Crystal record: Fe2Ni12GaSn (I4/mmm)

Fe2Ni12GaSn was modelled from FeNi6Ga (P4/mmm) by replacing 50% of the Ga by Al in an ordered pattern, then replacing Al by Sn.

Quantum ESPRESSO relaxed the cell in PBEsol, with GBRV 1.5 ultrasoft PBEsol pseudopotentials, cutoffs of 60 Ry for the orbitals and 480 Ry for the density, and Gaussian smearing of 0.1 eV. That geometry also served for r2SCAN (VASP) and MS-B86bl (VASP). A copy was also relaxed with the machine-learned potential PET-OMat-S.

Computing times, on virtual CPUs of a shared Intel Xeon server
Method | k-points | One run
PBEsol (Quantum ESPRESSO) | 6×6×6 | 13 min on 16 CPUs
r2SCAN (VASP) | 6×6×6 | not given
MS-B86bl (VASP) | 6×6×6 | not given
PET-OMat-S | n/a | under 1 s on 1 CPU
One run is the wall time to compute the 16-atom cell from scratch, at fixed geometry with those k-points, plus any analysis of its bands, orbitals and charges, which differs between methods.

MS-B86bl is a meta-GGA “made simple”, meant for molecules on metals. The density of states is a broadened average over interpolated bands, and can be 20% or more from the value at the Fermi level itself. The spins were started parallel, and another order may lie lower.

Tetragonal, I4/mmm (No. 139), with a = 5.035 Å, c = 14.111 Å
Fe 4e (0, 0, 0.2477)
Ni 4d (0, 1/2, 1/4), 4c (0, 1/2, 0), 16m (0.255, 0.255, 0.1309)
Sn 2a (0, 0, 0)
Ga 2b (0, 0, 1/2)

Formation energy (eV/atom): PBEsol gives −0.159, PET-OMat-S gives −0.145
Spin moment per atom (μB): PBEsol gives 0.68, r2SCAN gives 0.77, MS-B86bl gives 0.76
Volume per atom (Å³): PBEsol gives 11.18, PET-OMat-S gives 11.60
Bulk modulus (GPa): PET-OMat-S gives 178
Density of states within 0.4 eV of E_F (states/eV per atom): PBEsol gives 0.79, r2SCAN gives 0.56, MS-B86bl gives 0.58

It has no band gap in PBEsol, and the states at the Fermi level are mainly Ni d.

At 0 K, PET-OMat-S finds no imaginary vibration in a supercell of 64 atoms.